Relaxed structures: NbRu2Al

In NbRu2Al, one Al atom in 8 was replaced by Ag or Bi. All runs used one cell of 32 atoms, in which the atoms and the lattice relaxed.

NbRu2Al (Fm-3m), relaxed in HSEsol (our DFT code):
{"group": "Fm-3m", "cell": {"a": 6.09}, "sites": [["Al", "4b", 0, 0, 0.5], ["Nb", "4a", 0, 0, 0], ["Ru", "8c", 0.25, 0.25, 0.25]]}

Ag substituting for Al in NbRu2Al (Fm-3m), 1 in 8, relaxed in r2SCAN (our DFT code):
{"group": "Fm-3m", "cell": {"a": 12.333}, "sites": [["Ag", "4b", 0, 0, 0.5], ["Al", "4a", 0, 0, 0], ["Al", "24d", 0, 0.25, 0.25], ["Nb", "8c", 0.25, 0.25, 0.25], ["Nb", "24e", 0, 0, 0.252], ["Ru", "32f", 0.1241, 0.1241, 0.1241], ["Ru", "32f", 0.1284, 0.1284, 0.3716]]}

Ag substituting for Al in NbRu2Al (Fm-3m), 1 in 8, relaxed in PBEsol (VASP):
{"group": "Fm-3m", "cell": {"a": 12.27}, "sites": [["Ag", "4b", 0, 0, 0.5], ["Al", "4a", 0, 0, 0], ["Al", "24d", 0, 0.25, 0.25], ["Nb", "8c", 0.25, 0.25, 0.25], ["Nb", "24e", 0, 0, 0.2523], ["Ru", "32f", 0.1242, 0.1242, 0.1242], ["Ru", "32f", 0.1283, 0.1283, 0.3717]]}

Ag substituting for Al in NbRu2Al (Fm-3m), 1 in 8, relaxed in LDA (our DFT code):
{"group": "Fm-3m", "cell": {"a": 12.191}, "sites": [["Ag", "4b", 0, 0, 0.5], ["Al", "4a", 0, 0, 0], ["Al", "24d", 0, 0.25, 0.25], ["Nb", "8c", 0.25, 0.25, 0.25], ["Nb", "24e", 0, 0, 0.2524], ["Ru", "32f", 0.1242, 0.1242, 0.1242], ["Ru", "32f", 0.1284, 0.1284, 0.3716]]}

Ag substituting for Al in NbRu2Al (Fm-3m), 1 in 8, relaxed in HSE06 (our DFT code):
{"group": "Fm-3m", "cell": {"a": 12.276}, "sites": [["Ag", "4b", 0, 0, 0.5], ["Al", "4a", 0, 0, 0], ["Al", "24d", 0, 0.25, 0.25], ["Nb", "8c", 0.25, 0.25, 0.25], ["Nb", "24e", 0, 0, 0.2519], ["Ru", "32f", 0.1242, 0.1242, 0.1242], ["Ru", "32f", 0.1285, 0.1285, 0.3715]]}

Bi substituting for Al in NbRu2Al (Fm-3m), 1 in 8, relaxed in r2SCAN (our DFT code):
{"group": "Fm-3m", "cell": {"a": 12.382}, "sites": [["Al", "4a", 0, 0, 0], ["Al", "24d", 0, 0.25, 0.25], ["Bi", "4b", 0, 0, 0.5], ["Nb", "8c", 0.25, 0.25, 0.25], ["Nb", "24e", 0, 0, 0.246], ["Ru", "32f", 0.1244, 0.1244, 0.1244], ["Ru", "32f", 0.1281, 0.1281, 0.3719]]}

Bi substituting for Al in NbRu2Al (Fm-3m), 1 in 8, relaxed in PBEsol (VASP):
{"group": "Fm-3m", "cell": {"a": 12.32}, "sites": [["Al", "4a", 0, 0, 0], ["Al", "24d", 0, 0.25, 0.25], ["Bi", "4b", 0, 0, 0.5], ["Nb", "8c", 0.25, 0.25, 0.25], ["Nb", "24e", 0, 0, 0.2461], ["Ru", "32f", 0.1245, 0.1245, 0.1245], ["Ru", "32f", 0.1281, 0.1281, 0.3719]]}

Bi substituting for Al in NbRu2Al (Fm-3m), 1 in 8, relaxed in LDA (our DFT code):
{"group": "Fm-3m", "cell": {"a": 12.243}, "sites": [["Al", "4a", 0, 0, 0], ["Al", "24d", 0, 0.25, 0.25], ["Bi", "4b", 0, 0, 0.5], ["Nb", "8c", 0.25, 0.25, 0.25], ["Nb", "24e", 0, 0, 0.2461], ["Ru", "32f", 0.1245, 0.1245, 0.1245], ["Ru", "32f", 0.1281, 0.1281, 0.3719]]}

Bi substituting for Al in NbRu2Al (Fm-3m), 1 in 8, relaxed in HSE06 (our DFT code):
{"group": "Fm-3m", "cell": {"a": 12.317}, "sites": [["Al", "4a", 0, 0, 0], ["Al", "24d", 0, 0.25, 0.25], ["Bi", "4b", 0, 0, 0.5], ["Nb", "8c", 0.25, 0.25, 0.25], ["Nb", "24e", 0, 0, 0.246], ["Ru", "32f", 0.1246, 0.1246, 0.1246], ["Ru", "32f", 0.1278, 0.1278, 0.3722]]}

Bi substituting for Al in NbRu2Al (Fm-3m), 1 in 8, relaxed in HSEsol (our DFT code):
{"group": "Fm-3m", "cell": {"a": 12.243}, "sites": [["Al", "4a", 0, 0, 0], ["Al", "24d", 0, 0.25, 0.25], ["Bi", "4b", 0, 0, 0.5], ["Nb", "8c", 0.25, 0.25, 0.25], ["Nb", "24e", 0, 0, 0.2461], ["Ru", "32f", 0.1246, 0.1246, 0.1246], ["Ru", "32f", 0.1278, 0.1278, 0.3722]]}
